Tetragonal SrNdV2O5 from first principles

This crystal was modelled from BaNdV2O5 (Pmmm; itself made from BaNdCo2O5 by substitution) by replacing Ba by Sr.

How was it computed?
PBEsol: plane-wave DFT (VASP), gave the structure
PET-OMat-S: machine-learned potential, relaxed for itself
r2SCAN+rVV10: meta-GGA DFT (VASP), at the PBEsol geometry

Computing times, on virtual CPUs of a shared AMD EPYC server
Method | k-points | One run
PBEsol (VASP) | 9×9×5 | 3.8 min on 8 CPUs
r2SCAN+rVV10 (VASP) | 9×9×5 | 9.8 min on 4 CPUs
HSE06 (VASP) | 5×5×3 | 61 min on 16 CPUs
PET-OMat-S | n/a | under 1 s on 1 CPU
One run is the wall time to compute the 9-atom cell from scratch, at fixed geometry with those k-points, plus any analysis of its bands, orbitals and charges, which differs between methods.

In a related crystal, the spin moment per atom still moved on a denser k-mesh. PBEsol often misses the gap of magnetic compounds like this one. PBEsol: Without U the 4f levels lie too near the Fermi level. r2SCAN+rVV10: Without U the 4f levels lie too near the Fermi level. The spins were started parallel, and another order may lie lower.

Where are the atoms?
The crystal is tetragonal (P4/mmm). Its primitive cell in extended XYZ format, in Å:
9
Lattice="3.8292 0 0 0 3.8292 0 0 0 7.2299" pbc="T T T"
O 1.915 0 1.608
O 1.915 0 5.622
O 0 1.915 1.608
O 0 1.915 5.622
O 0 0 3.615
V 0 0 1.684
V 0 0 5.546
Sr 1.915 1.915 3.615
Nd 1.915 1.915 0

What does the calculation predict?
Property | Method and value
Formation energy (eV/atom) | PBEsol gives −2.771
Spin moment per atom (μB) | PBEsol gives 0.38, r2SCAN+rVV10 gives 0.69
Volume per atom (Å³) | PBEsol gives 11.78, PET-OMat-S gives 13.32
Bulk modulus (GPa) | PET-OMat-S gives 135

It has no band gap in PBEsol, and the states at the Fermi level are mainly Nd f and V d. The hybrid HSE06 in the program VASP disagrees on the spin moment per atom, giving 0.89 μB.

What is known of its stability?
At 0 K, PET-OMat-S finds it unstable, with imaginary vibration in a supercell of 36 atoms (down to 138i cm⁻¹).